Relaxed structures: NbW2MoS5Te3

Biaxial strain was applied to NbW2MoS5Te3 in the (001) plane. Positive strain is tensile. Indices refer to the conventional cell of the ordered crystal (Pm). The atoms and the rest of the lattice relaxed, so that the only stress is the imposed one.

NbW2MoS5Te3 (Pm), relaxed in r2SCAN+D3(BJ) (VASP):
{"group": "Pm", "cell": {"a": 5.762, "b": 3.278, "c": 13.323, "beta": 90.16}, "sites": [["Mo", "1b", 0.8511, 0.5, 0.7437], ["Nb", "1a", 0.3148, 0, 0.7401], ["S", "1a", 0.3342, 0, 0.3661], ["S", "1a", 0.3347, 0, 0.138], ["S", "1b", 0.1648, 0.5, 0.6252], ["S", "1b", 0.8333, 0.5, 0.1379], ["S", "1b", 0.8365, 0.5, 0.3659], ["Te", "1a", 0.6669, 0, 0.8818], ["Te", "1a", 0.6671, 0, 0.6], ["Te", "1b", 0.162, 0.5, 0.8972], ["W", "1a", 0.6674, 0, 0.2523], ["W", "1b", 0.1673, 0.5, 0.2517]]}

NbW2MoS5Te3 (Pm), relaxed in rev-vdW-DF2 (VASP):
{"group": "Pm", "cell": {"a": 5.742, "b": 3.275, "c": 13.346, "beta": 90.19}, "sites": [["Mo", "1b", 0.8435, 0.5, 0.7448], ["Nb", "1a", 0.3211, 0, 0.7405], ["S", "1a", 0.3348, 0, 0.3666], ["S", "1a", 0.3349, 0, 0.1362], ["S", "1b", 0.1625, 0.5, 0.6258], ["S", "1b", 0.8336, 0.5, 0.1361], ["S", "1b", 0.8371, 0.5, 0.3662], ["Te", "1a", 0.6671, 0, 0.8864], ["Te", "1a", 0.6678, 0, 0.5975], ["Te", "1b", 0.1622, 0.5, 0.8974], ["W", "1a", 0.6678, 0, 0.2515], ["W", "1b", 0.1678, 0.5, 0.251]]}

NbW2MoS5Te3 (Pm), relaxed in LDA (SIESTA):
{"group": "Pm", "cell": {"a": 5.676, "b": 3.246, "c": 13.076, "beta": 90.24}, "sites": [["Mo", "1b", 0.8419, 0.5, 0.745], ["Nb", "1a", 0.3219, 0, 0.7408], ["S", "1a", 0.3353, 0, 0.134], ["S", "1a", 0.3354, 0, 0.3674], ["S", "1b", 0.1614, 0.5, 0.6254], ["S", "1b", 0.8338, 0.5, 0.1339], ["S", "1b", 0.8382, 0.5, 0.3672], ["Te", "1a", 0.6659, 0, 0.5941], ["Te", "1a", 0.667, 0, 0.8904], ["Te", "1b", 0.1624, 0.5, 0.9007], ["W", "1a", 0.6684, 0, 0.2509], ["W", "1b", 0.1685, 0.5, 0.2503]]}

NbW2MoS5Te3 (Pm), -1% biaxial strain in the (001) plane, relaxed in r2SCAN+D3(BJ) (VASP):
{"group": "Pm", "cell": {"a": 5.704, "b": 3.245, "c": 13.403, "beta": 90.16}, "sites": [["Mo", "1b", 0.8462, 0.5, 0.7445], ["Nb", "1a", 0.3191, 0, 0.7402], ["S", "1a", 0.3346, 0, 0.3659], ["S", "1a", 0.3348, 0, 0.1376], ["S", "1b", 0.1635, 0.5, 0.6258], ["S", "1b", 0.8335, 0.5, 0.1375], ["S", "1b", 0.8368, 0.5, 0.3656], ["Te", "1a", 0.6669, 0, 0.884], ["Te", "1a", 0.6676, 0, 0.5988], ["Te", "1b", 0.1618, 0.5, 0.8969], ["W", "1a", 0.6676, 0, 0.2519], ["W", "1b", 0.1676, 0.5, 0.2514]]}

NbW2MoS5Te3 (Pm), -1% biaxial strain in the (001) plane, relaxed in rev-vdW-DF2 (VASP):
{"group": "Pm", "cell": {"a": 5.685, "b": 3.242, "c": 13.429, "beta": 90.17}, "sites": [["Mo", "1b", 0.8408, 0.5, 0.7453], ["Nb", "1a", 0.3246, 0, 0.7407], ["S", "1a", 0.3346, 0, 0.3664], ["S", "1a", 0.3347, 0, 0.1357], ["S", "1b", 0.162, 0.5, 0.6261], ["S", "1b", 0.8336, 0.5, 0.1357], ["S", "1b", 0.8369, 0.5, 0.366], ["Te", "1a", 0.6673, 0, 0.888], ["Te", "1a", 0.6682, 0, 0.5967], ["Te", "1b", 0.1621, 0.5, 0.8976], ["W", "1a", 0.6676, 0, 0.2512], ["W", "1b", 0.1677, 0.5, 0.2507]]}

NbW2MoS5Te3 (Pm), -1% biaxial strain in the (001) plane, relaxed in LDA (SIESTA):
{"group": "Pm", "cell": {"a": 5.619, "b": 3.213, "c": 13.168, "beta": 90.22}, "sites": [["Mo", "1b", 0.8405, 0.5, 0.7455], ["Nb", "1a", 0.3243, 0, 0.741], ["S", "1a", 0.3351, 0, 0.1336], ["S", "1a", 0.3351, 0, 0.3671], ["S", "1b", 0.1613, 0.5, 0.6254], ["S", "1b", 0.8337, 0.5, 0.1335], ["S", "1b", 0.8378, 0.5, 0.3668], ["Te", "1a", 0.6663, 0, 0.5936], ["Te", "1a", 0.6671, 0, 0.8917], ["Te", "1b", 0.1624, 0.5, 0.9011], ["W", "1a", 0.6681, 0, 0.2506], ["W", "1b", 0.1682, 0.5, 0.25]]}

NbW2MoS5Te3 (Pm), -2% biaxial strain in the (001) plane, relaxed in r2SCAN+D3(BJ) (VASP):
{"group": "Pm", "cell": {"a": 5.646, "b": 3.212, "c": 13.483, "beta": 90.15}, "sites": [["Mo", "1b", 0.8408, 0.5, 0.7453], ["Nb", "1a", 0.3252, 0, 0.7403], ["S", "1a", 0.3346, 0, 0.3656], ["S", "1a", 0.3348, 0, 0.137], ["S", "1b", 0.1622, 0.5, 0.6268], ["S", "1b", 0.8337, 0.5, 0.137], ["S", "1b", 0.8368, 0.5, 0.3652], ["Te", "1a", 0.6671, 0, 0.8865], ["Te", "1a", 0.6683, 0, 0.5975], ["Te", "1b", 0.1615, 0.5, 0.8965], ["W", "1a", 0.6675, 0, 0.2514], ["W", "1b", 0.1676, 0.5, 0.2509]]}

NbW2MoS5Te3 (Pm), -2% biaxial strain in the (001) plane, relaxed in rev-vdW-DF2 (VASP):
{"group": "Pm", "cell": {"a": 5.627, "b": 3.21, "c": 13.503, "beta": 90.17}, "sites": [["Mo", "1b", 0.8401, 0.5, 0.7455], ["Nb", "1a", 0.3256, 0, 0.7406], ["S", "1a", 0.3347, 0, 0.3664], ["S", "1a", 0.3348, 0, 0.1354], ["S", "1b", 0.1616, 0.5, 0.6257], ["S", "1b", 0.8337, 0.5, 0.1354], ["S", "1b", 0.837, 0.5, 0.3661], ["Te", "1a", 0.6671, 0, 0.889], ["Te", "1a", 0.6682, 0, 0.5961], ["Te", "1b", 0.1618, 0.5, 0.8981], ["W", "1a", 0.6676, 0, 0.2511], ["W", "1b", 0.1678, 0.5, 0.2506]]}

NbW2MoS5Te3 (Pm), -2% biaxial strain in the (001) plane, relaxed in LDA (SIESTA):
{"group": "Pm", "cell": {"a": 5.563, "b": 3.181, "c": 13.246, "beta": 90.24}, "sites": [["Mo", "1b", 0.84, 0.5, 0.7456], ["Nb", "1a", 0.325, 0, 0.7409], ["S", "1a", 0.3351, 0, 0.1334], ["S", "1a", 0.3353, 0, 0.3673], ["S", "1b", 0.161, 0.5, 0.6247], ["S", "1b", 0.8337, 0.5, 0.1333], ["S", "1b", 0.838, 0.5, 0.367], ["Te", "1a", 0.6662, 0, 0.593], ["Te", "1a", 0.667, 0, 0.8925], ["Te", "1b", 0.1622, 0.5, 0.9017], ["W", "1a", 0.6682, 0, 0.2505], ["W", "1b", 0.1683, 0.5, 0.2499]]}

NbW2MoS5Te3 (Pm), -3% biaxial strain in the (001) plane, relaxed in r2SCAN+D3(BJ) (VASP):
{"group": "Pm", "cell": {"a": 5.589, "b": 3.179, "c": 13.551, "beta": 90.14}, "sites": [["Mo", "1b", 0.8402, 0.5, 0.7454], ["Nb", "1a", 0.3265, 0, 0.7402], ["S", "1a", 0.3345, 0, 0.3657], ["S", "1a", 0.3348, 0, 0.1367], ["S", "1b", 0.1621, 0.5, 0.6262], ["S", "1b", 0.8336, 0.5, 0.1367], ["S", "1b", 0.8367, 0.5, 0.3653], ["Te", "1a", 0.6672, 0, 0.8875], ["Te", "1a", 0.6684, 0, 0.5968], ["Te", "1b", 0.1612, 0.5, 0.8973], ["W", "1a", 0.6674, 0, 0.2513], ["W", "1b", 0.1675, 0.5, 0.2509]]}

NbW2MoS5Te3 (Pm), -3% biaxial strain in the (001) plane, relaxed in rev-vdW-DF2 (VASP):
{"group": "Pm", "cell": {"a": 5.57, "b": 3.177, "c": 13.571, "beta": 90.16}, "sites": [["Mo", "1b", 0.8402, 0.5, 0.7455], ["Nb", "1a", 0.3261, 0, 0.7405], ["S", "1a", 0.3346, 0, 0.3667], ["S", "1a", 0.3347, 0, 0.1352], ["S", "1b", 0.1618, 0.5, 0.625], ["S", "1b", 0.8336, 0.5, 0.1351], ["S", "1b", 0.8369, 0.5, 0.3663], ["Te", "1a", 0.6671, 0, 0.8897], ["Te", "1a", 0.6683, 0, 0.5956], ["Te", "1b", 0.1616, 0.5, 0.8989], ["W", "1a", 0.6675, 0, 0.251], ["W", "1b", 0.1676, 0.5, 0.2505]]}

NbW2MoS5Te3 (Pm), -3% biaxial strain in the (001) plane, relaxed in LDA (SIESTA):
{"group": "Pm", "cell": {"a": 5.506, "b": 3.148, "c": 13.322, "beta": 90.21}, "sites": [["Mo", "1b", 0.8402, 0.5, 0.7457], ["Nb", "1a", 0.3255, 0, 0.7409], ["S", "1a", 0.3351, 0, 0.1332], ["S", "1a", 0.3352, 0, 0.3674], ["S", "1b", 0.1611, 0.5, 0.6241], ["S", "1b", 0.8337, 0.5, 0.1331], ["S", "1b", 0.8379, 0.5, 0.3671], ["Te", "1a", 0.6662, 0, 0.5926], ["Te", "1a", 0.6668, 0, 0.8931], ["Te", "1b", 0.162, 0.5, 0.9025], ["W", "1a", 0.6681, 0, 0.2505], ["W", "1b", 0.1683, 0.5, 0.2499]]}

NbW2MoS5Te3 (Pm), -3% biaxial strain in the (001) plane, other dimensions held, relaxed in r2SCAN+D3(BJ) (VASP):
{"group": "Pm", "cell": {"a": 5.589, "b": 3.179, "c": 13.324, "beta": 90.15}, "sites": [["Mo", "1b", 0.8403, 0.5, 0.745], ["Nb", "1a", 0.3259, 0, 0.7396], ["S", "1a", 0.3344, 0, 0.3679], ["S", "1a", 0.3349, 0, 0.1353], ["S", "1b", 0.162, 0.5, 0.6236], ["S", "1b", 0.8336, 0.5, 0.1352], ["S", "1b", 0.8371, 0.5, 0.3674], ["Te", "1a", 0.667, 0, 0.8892], ["Te", "1a", 0.6686, 0, 0.5947], ["Te", "1b", 0.1613, 0.5, 0.8991], ["W", "1a", 0.6674, 0, 0.2517], ["W", "1b", 0.1676, 0.5, 0.2512]]}

NbW2MoS5Te3 (Pm), -3% biaxial strain in the (001) plane, other dimensions held, relaxed in rev-vdW-DF2 (VASP):
{"group": "Pm", "cell": {"a": 5.57, "b": 3.177, "c": 13.348, "beta": 90.18}, "sites": [["Mo", "1b", 0.8403, 0.5, 0.7452], ["Nb", "1a", 0.3256, 0, 0.7401], ["S", "1a", 0.3345, 0, 0.3688], ["S", "1a", 0.3348, 0, 0.1337], ["S", "1b", 0.1616, 0.5, 0.6225], ["S", "1b", 0.8334, 0.5, 0.1336], ["S", "1b", 0.8373, 0.5, 0.3683], ["Te", "1a", 0.6671, 0, 0.8915], ["Te", "1a", 0.6683, 0, 0.5935], ["Te", "1b", 0.1618, 0.5, 0.9008], ["W", "1a", 0.6675, 0, 0.2513], ["W", "1b", 0.1677, 0.5, 0.2508]]}

NbW2MoS5Te3 (Pm), -3% biaxial strain in the (001) plane, other dimensions held, relaxed in LDA (SIESTA):
{"group": "Pm", "cell": {"a": 5.506, "b": 3.148, "c": 13.077, "beta": 90.23}, "sites": [["Mo", "1b", 0.8408, 0.5, 0.7449], ["Nb", "1a", 0.3251, 0, 0.7399], ["S", "1a", 0.3345, 0, 0.3703], ["S", "1a", 0.335, 0, 0.1319], ["S", "1b", 0.1614, 0.5, 0.6208], ["S", "1b", 0.8332, 0.5, 0.1318], ["S", "1b", 0.8381, 0.5, 0.3698], ["Te", "1a", 0.6667, 0, 0.59], ["Te", "1a", 0.667, 0, 0.8946], ["Te", "1b", 0.1625, 0.5, 0.9042], ["W", "1a", 0.6678, 0, 0.2513], ["W", "1b", 0.168, 0.5, 0.2505]]}
